Relaxed structures: PdIn

In PdIn, every In atom was replaced by Mg or Al. Each began in the structure of PdIn, and the atoms and the lattice relaxed within its symmetry.

PdIn (Pm-3m), relaxed in MS2 (GPAW):
{"group": "Pm-3m", "cell": {"a": 3.246}, "sites": [["In", "1a", 0, 0, 0], ["Pd", "1b", 0.5, 0.5, 0.5]]}

PdMg (Pm-3m), relaxed in MS2 (GPAW):
{"group": "Pm-3m", "cell": {"a": 3.153}, "sites": [["Mg", "1a", 0, 0, 0], ["Pd", "1b", 0.5, 0.5, 0.5]]}

PdMg (Pm-3m), relaxed in PBE (CP2K):
{"group": "Pm-3m", "cell": {"a": 3.213}, "sites": [["Mg", "1a", 0, 0, 0], ["Pd", "1b", 0.5, 0.5, 0.5]]}

PdAl (Pm-3m), held on the lattice of PdIn, relaxed in r2SCAN (VASP):
{"group": "Pm-3m", "cell": {"a": 3.272}, "sites": [["Al", "1a", 0, 0, 0], ["Pd", "1b", 0.5, 0.5, 0.5]]}

PdAl (Pm-3m), held on the lattice of PdIn, relaxed in MS2 (GPAW):
{"group": "Pm-3m", "cell": {"a": 3.246}, "sites": [["Al", "1a", 0, 0, 0], ["Pd", "1b", 0.5, 0.5, 0.5]]}

PdAl (Pm-3m), held on the lattice of PdIn, relaxed in PBE (CP2K):
{"group": "Pm-3m", "cell": {"a": 3.316}, "sites": [["Al", "1a", 0, 0, 0], ["Pd", "1b", 0.5, 0.5, 0.5]]}
